Relaxed structures: Cd2TiSnO6

In Cd2TiSnO6, a fraction x of the Cd atoms was replaced by Mg. Every composition used one cell of 10 atoms with 2 of these sites, and the atoms and the lattice relaxed.

Cd2TiSnO6 (R3), relaxed in PBEsol (Quantum ESPRESSO):
{"group": "R3", "cell": {"a": 5.373, "c": 14.836}, "sites": [["Cd", "3a", 0, 0, 0.3642], ["Cd", "3a", 0, 0, 0.6341], ["O", "9b", 0.0043, 0.6193, 0.4249], ["O", "9b", 0.058, 0.3661, 0.9093], ["Sn", "3a", 0, 0, 0.8489], ["Ti", "3a", 0, 0, 0.1504]]}
